Relaxed structures: TaPtTe5

One point defect at a time was put into TaPtTe5: Te-on-Pt antisite; H interstitial. The perfect cell has 42 atoms. Its lattice was held, and the atoms relaxed.

TaPtTe5 (Cmcm), relaxed in r2SCAN+D3(BJ):
{"group": "Cmcm", "cell": {"a": 3.736, "b": 13.535, "c": 15.501}, "sites": [["Pt", "4a", 0, 0, 0], ["Ta", "4c", 0, 0.4889, 0.25], ["Te", "4c", 0, 0.1677, 0.75], ["Te", "8f", 0, 0.1001, 0.148], ["Te", "8f", 0, 0.391, 0.0801]]}

TaPtTe5 (Cmcm), relaxed in rVV10:
{"group": "Cmcm", "cell": {"a": 3.801, "b": 13.616, "c": 15.838}, "sites": [["Pt", "4a", 0, 0, 0], ["Ta", "4c", 0, 0.488, 0.25], ["Te", "4c", 0, 0.17, 0.75], ["Te", "8f", 0, 0.1006, 0.1485], ["Te", "8f", 0, 0.3889, 0.08]]}

A neutral Te-on-Pt antisite in TaPtTe5 (Cmcm), 42-atom cell, relaxed in r2SCAN+D3(BJ):
{"group": "C2/m", "cell": {"a": 13.535, "b": 11.209, "c": 15.501, "beta": 90.0}, "sites": [["Pt", "2c", 0, 0, 0.5], ["Pt", "4g", 0, 0.333, 0], ["Pt", "4h", 0, 0.3372, 0.5], ["Ta", "4i", 0.0071, 0.5, 0.7505], ["Ta", "8j", 0.0065, 0.1679, 0.7478], ["Te", "2a", 0, 0, 0], ["Te", "4i", 0.1036, 0, 0.3552], ["Te", "4i", 0.1067, 0.5, 0.9213], ["Te", "4i", 0.1121, 0.5, 0.5834], ["Te", "4i", 0.1126, 0, 0.158], ["Te", "4i", 0.1638, 0, 0.7416], ["Te", "8j", 0.1026, 0.3337, 0.1484], ["Te", "8j", 0.1031, 0.3352, 0.3532], ["Te", "8j", 0.107, 0.1669, 0.5793], ["Te", "8j", 0.1175, 0.1817, 0.9119], ["Te", "8j", 0.1648, 0.3339, 0.7479]]}

A neutral Te-on-Pt antisite in TaPtTe5 (Cmcm), 42-atom cell, relaxed in rVV10:
{"group": "C2/m", "cell": {"a": 13.616, "b": 11.403, "c": 15.838, "beta": 90.0}, "sites": [["Pt", "2a", 0, 0, 0], ["Pt", "4g", 0, 0.3358, 0], ["Pt", "4h", 0, 0.334, 0.5], ["Ta", "4i", 0.009, 0.5, 0.25], ["Ta", "8j", 0.0086, 0.1679, 0.2477], ["Te", "2c", 0, 0, 0.5], ["Te", "4i", 0.1032, 0, 0.8546], ["Te", "4i", 0.1096, 0.5, 0.4206], ["Te", "4i", 0.1123, 0, 0.6588], ["Te", "4i", 0.1138, 0.5, 0.0819], ["Te", "4i", 0.1671, 0, 0.2437], ["Te", "8j", 0.1023, 0.3338, 0.6492], ["Te", "8j", 0.103, 0.3348, 0.8526], ["Te", "8j", 0.1099, 0.1666, 0.079], ["Te", "8j", 0.1203, 0.1824, 0.4122], ["Te", "8j", 0.1679, 0.334, 0.2474]]}

A neutral H interstitial in TaPtTe5 (Cmcm), 42-atom cell, relaxed in r2SCAN+D3(BJ):
43
Lattice="5.6045 6.7675 0 -5.6045 6.7675 0 0 0 15.5009" pbc="T T T"
Pt 1.868 6.75 0.011
Pt -1.867 6.754 0.024
Pt -0.001 13.521 0.024
Te -0.026 5.27 1.233
Te 3.762 5.27 1.233
Te -3.736 5.27 1.278
Te -0.01 1.326 2.328
Te -1.858 8.093 2.328
Te 1.868 8.06 2.334
Te 1.868 4.423 3.822
Te -1.894 4.457 3.893
Ta -3.736 6.601 3.902
Ta -0.016 6.57 3.913
Ta 3.753 6.57 3.913
Te 0.026 11.224 3.893
Te -0.005 1.337 5.48
H 1.868 3.921 5.463
Te -1.863 8.104 5.48
Te 1.868 8.075 5.48
Te -3.736 5.268 6.528
Te -0.051 5.309 6.584
Te 3.787 5.309 6.584
Pt 1.868 6.748 7.792
Pt -5.582 6.772 7.79
Pt -1.891 6.772 7.79
Te 0.004 8.23 9.036
Te 3.733 8.23 9.036
Te -3.736 8.273 9.034
Te -1.883 5.407 10.076
Te 1.868 5.388 10.078
Te 0.015 12.174 10.076
Te -0.009 2.259 11.669
Ta -3.736 6.914 11.662
Ta -0.004 6.892 11.654
Ta 3.74 6.892 11.654
Te -1.859 9.027 11.669
Te 1.868 9.014 11.654
Te -1.875 5.395 13.229
Te 1.868 5.388 13.23
Te 0.007 12.162 13.229
Te -3.736 8.229 14.307
Te 0.005 8.233 14.269
Te 3.731 8.233 14.269

A neutral H interstitial in TaPtTe5 (Cmcm), 42-atom cell, relaxed in rVV10:
43
Lattice="5.7014 6.8079 0 -5.7014 6.8079 0 0 0 15.8381" pbc="T T T"
Pt -1.902 6.796 0.024
Pt 1.9 6.791 0.01
Pt 0.001 13.604 0.024
Te -3.801 5.271 1.307
Te -0.025 5.275 1.255
Te 3.826 5.275 1.255
Te -0.006 1.341 2.386
Te -1.894 8.148 2.386
Te 1.9 8.113 2.391
Te 1.9 4.424 3.897
Te -1.924 4.446 3.983
Ta -3.801 6.622 3.989
Ta -0.024 6.597 3.997
Ta 3.825 6.597 3.997
Te 0.024 11.254 3.983
Te -0.004 1.347 5.595
H 1.9 3.908 5.561
Te 1.9 8.125 5.591
Te -1.896 8.155 5.595
Te -3.801 5.27 6.674
Te -0.05 5.312 6.729
Te 3.851 5.312 6.729
Pt -5.679 6.811 7.962
Pt -1.923 6.811 7.962
Pt 1.9 6.791 7.962
Te -3.801 8.349 9.228
Te 0.003 8.311 9.231
Te 3.798 8.311 9.231
Te -1.915 5.432 10.304
Te 1.9 5.417 10.306
Te 0.014 12.24 10.304
Te -0.006 2.308 11.921
Ta -3.801 6.97 11.916
Ta -0.004 6.952 11.908
Ta 3.805 6.952 11.908
Te -1.895 9.116 11.921
Te 1.9 9.105 11.909
Te -1.907 5.424 13.512
Te 1.9 5.417 13.51
Te 0.006 12.232 13.512
Te -3.801 8.309 14.619
Te 0.005 8.315 14.583
Te 3.796 8.315 14.583
